Relaxed structures: Sn2SeTe

Films of Sn2SeTe with (11-20) faces were cut to different thicknesses. Each has the bulk's composition, and bare surfaces. Indices refer to the conventional cell of the ordered crystal (R-3m). On the cubic axes of the simpler crystal in which Se and Te aren't told apart, (11-20) is of the type {110}. The in-plane lattice was held at the bulk's, and all atoms relaxed.

Sn2SeTe (R-3m), relaxed in r2SCAN (VASP):
{"group": "R-3m", "cell": {"a": 4.382, "c": 21.409}, "sites": [["Se", "3b", 0, 0, 0.5], ["Sn", "6c", 0, 0, 0.2445], ["Te", "3a", 0, 0, 0]]}

The (11-20) surface of Sn2SeTe (R-3m), 4.3 Å film, relaxed in r2SCAN (VASP):
8
Lattice="7.5664 0.0006 0 -2.5413 7.1564 0 0 0 15.1659" pbc="T T F"
Sn 1.347 1.737 6.525
Sn 3.678 5.42 6.525
Te -1.271 3.578 6.645
Se 3.783 0 6.965
Se 2.513 3.579 8.201
Te 0 0 8.521
Sn 4.949 1.842 8.641
Sn 0.076 5.315 8.641

The (11-20) surface of Sn2SeTe (R-3m), 6.5 Å film, relaxed in r2SCAN (VASP):
12
Lattice="7.5664 0.0006 0 -2.5413 7.1564 0 0 0 17.3319" pbc="T T F"
Te -1.271 3.578 6.49
Sn 1.356 1.868 6.607
Sn 3.669 5.289 6.607
Se 3.783 0 6.729
Te 0 0 8.666
Sn 4.972 1.719 8.666
Se 2.513 3.579 8.666
Sn 0.053 5.438 8.666
Se 3.783 0 10.603
Sn 1.356 1.868 10.725
Sn 3.669 5.289 10.725
Te -1.271 3.578 10.841

The (11-20) surface of Sn2SeTe (R-3m), 8.7 Å film, relaxed in r2SCAN (VASP):
16
Lattice="7.5664 0.0006 0 -2.5413 7.1564 0 0 0 19.4978" pbc="T T F"
Te -1.271 3.578 6.394
Sn 1.386 1.794 6.459
Sn 3.639 5.363 6.459
Se 3.783 0 6.612
Se 2.513 3.579 8.245
Te 0 0 8.404
Sn 4.959 1.803 8.364
Sn 0.066 5.354 8.364
Sn 1.337 1.776 11.134
Te -1.271 3.578 11.094
Sn 3.688 5.381 11.134
Se 3.783 0 11.253
Se 2.513 3.579 12.886
Sn 4.91 1.784 13.039
Sn 0.115 5.373 13.039
Te 0 0 13.104
